Relaxed structures: MgSc2SiN4

In MgSc2SiN4, every Si atom was replaced by Ge or Sn. Each began in the structure of MgSc2SiN4, and the atoms and the lattice relaxed within its symmetry.

MgSc2SiN4 (I-42m), relaxed in LDA (Quantum ESPRESSO):
{"group": "I-42m", "cell": {"a": 4.682, "c": 8.886}, "sites": [["Mg", "2a", 0, 0, 0], ["N", "8i", 0.2174, 0.2174, 0.6143], ["Sc", "4d", 0, 0.5, 0.25], ["Si", "2b", 0, 0, 0.5]]}

MgSc2SiN4 (I-42m), relaxed in r2SCAN+D3(BJ) (our DFT code):
{"group": "I-42m", "cell": {"a": 4.725, "c": 8.912}, "sites": [["Mg", "2a", 0, 0, 0], ["N", "8i", 0.2169, 0.2169, 0.6135], ["Sc", "4d", 0, 0.5, 0.25], ["Si", "2b", 0, 0, 0.5]]}

MgSc2GeN4 (I-42m), relaxed in LDA (Quantum ESPRESSO):
{"group": "I-42m", "cell": {"a": 4.729, "c": 9.129}, "sites": [["Ge", "2b", 0, 0, 0.5], ["Mg", "2a", 0, 0, 0], ["N", "8i", 0.2284, 0.2284, 0.619], ["Sc", "4d", 0, 0.5, 0.25]]}

MgSc2GeN4 (I-42m), relaxed in r2SCAN+D3(BJ) (our DFT code):
{"group": "I-42m", "cell": {"a": 4.772, "c": 9.168}, "sites": [["Ge", "2b", 0, 0, 0.5], ["Mg", "2a", 0, 0, 0], ["N", "8i", 0.228, 0.228, 0.6182], ["Sc", "4d", 0, 0.5, 0.25]]}

MgSc2SnN4 (I-42m), relaxed in PBEsol (our DFT code):
{"group": "I-42m", "cell": {"a": 4.854, "c": 9.588}, "sites": [["Mg", "2a", 0, 0, 0], ["N", "8i", 0.2465, 0.2465, 0.6266], ["Sc", "4d", 0, 0.5, 0.25], ["Sn", "2b", 0, 0, 0.5]]}

MgSc2SnN4 (I-42m), relaxed in LDA (Quantum ESPRESSO):
{"group": "I-42m", "cell": {"a": 4.809, "c": 9.511}, "sites": [["Mg", "2a", 0, 0, 0], ["N", "8i", 0.2472, 0.2472, 0.6263], ["Sc", "4d", 0, 0.5, 0.25], ["Sn", "2b", 0, 0, 0.5]]}

MgSc2SnN4 (I-42m), relaxed in r2SCAN+D3(BJ) (our DFT code):
{"group": "I-42m", "cell": {"a": 4.851, "c": 9.584}, "sites": [["Mg", "2a", 0, 0, 0], ["N", "8i", 0.2467, 0.2467, 0.6256], ["Sc", "4d", 0, 0.5, 0.25], ["Sn", "2b", 0, 0, 0.5]]}

MgSc2GeN4 (I-42m), held on the lattice of MgSc2SiN4, relaxed in r2SCAN (our DFT code):
{"group": "I-42m", "cell": {"a": 4.741, "c": 8.949}, "sites": [["Ge", "2b", 0, 0, 0.5], ["Mg", "2a", 0, 0, 0], ["N", "8i", 0.2295, 0.2295, 0.6175], ["Sc", "4d", 0, 0.5, 0.25]]}

MgSc2GeN4 (I-42m), held on the lattice of MgSc2SiN4, relaxed in PBEsol (our DFT code):
{"group": "I-42m", "cell": {"a": 4.73, "c": 8.931}, "sites": [["Ge", "2b", 0, 0, 0.5], ["Mg", "2a", 0, 0, 0], ["N", "8i", 0.2298, 0.2298, 0.6184], ["Sc", "4d", 0, 0.5, 0.25]]}

MgSc2GeN4 (I-42m), held on the lattice of MgSc2SiN4, relaxed in LDA (Quantum ESPRESSO):
{"group": "I-42m", "cell": {"a": 4.682, "c": 8.886}, "sites": [["Ge", "2b", 0, 0, 0.5], ["Mg", "2a", 0, 0, 0], ["N", "8i", 0.2304, 0.2304, 0.6181], ["Sc", "4d", 0, 0.5, 0.25]]}

MgSc2GeN4 (I-42m), held on the lattice of MgSc2SiN4, relaxed in r2SCAN+D3(BJ) (our DFT code):
{"group": "I-42m", "cell": {"a": 4.725, "c": 8.912}, "sites": [["Ge", "2b", 0, 0, 0.5], ["Mg", "2a", 0, 0, 0], ["N", "8i", 0.2299, 0.2299, 0.6173], ["Sc", "4d", 0, 0.5, 0.25]]}
